Computed properties of Ta2Cu3IrAl2 (P4mm)

This crystal was built from Ta2Ru3IrAl2 (P4mm; itself made from RuAl by substitution) by replacing Ru by Cu.

r2SCAN: meta-GGA DFT (our DFT code), gave the structure
PBEsol: plane-wave DFT (our DFT code), relaxed for itself

Computing times, on virtual CPUs of a shared AMD EPYC server
Method | k-points | One run
r2SCAN (our DFT code) | 13×13×3 | 70 s on 1 CPU
r2SCAN (GPAW) | 13×13×3 | not given
PBEsol (our DFT code) | 13×13×3 | 53 s on 1 CPU
HSE06 (our DFT code) | 11×11×3 | 46 s on 6 CPUs
HISS (our DFT code) | 11×11×3 | 47 s on 6 CPUs
One run is the wall time to compute the 8-atom cell from scratch, at fixed geometry with those k-points, plus any analysis of its bands, orbitals and charges, which differs between methods.

The resistivity is only the part that phonons cause in a perfect, ordered crystal, by the Boltzmann equation with harmonic phonons and no thermal expansion. In tests, half of 74 compounds measured 1.1 to 2 times r2SCAN's value, or 1.2 to 2.1 times PBEsol's, in part from their defects. A quarter measured more, carbides often several times as much, and a few about a third less than was computed. Spin-orbit coupling is left out, and can matter with Ir or Ta: in tests with Ta, W, Re, Ir and Pt, leaving it out put the resistivity 4 to 36% low. The mean over directions is the inverse of the mean conductivity, and is near a polycrystal's value.

{"space_group": "P4mm (No. 99)", "abc_angstrom": [2.877, 2.877, 13.528], "angles": [90, 90, 90], "sites": [["Al", "1a", 0, 0, 0.9986], ["Al", "1a", 0, 0, 0.5032], ["Cu", "1b", 0.5, 0.5, 0.109], ["Cu", "1b", 0.5, 0.5, 0.6143], ["Cu", "1b", 0.5, 0.5, 0.8886], ["Ta", "1a", 0, 0, 0.2475], ["Ta", "1a", 0, 0, 0.7515], ["Ir", "1b", 0.5, 0.5, 0.3873]]}

Formation energy (eV/atom): r2SCAN gives −0.314, PBEsol gives −0.288
Volume per atom (Å³): r2SCAN gives 14.00, PBEsol gives 13.86
Resistivity from phonons at 300 K (mean over directions), in μΩ cm: PBEsol gives 21.6
Bulk modulus (GPa): PBEsol gives 188

It has no band gap in r2SCAN. It has none in HSE06 or HISS either.

At 0 K, PBEsol finds no imaginary vibration in a supercell of 400 atoms.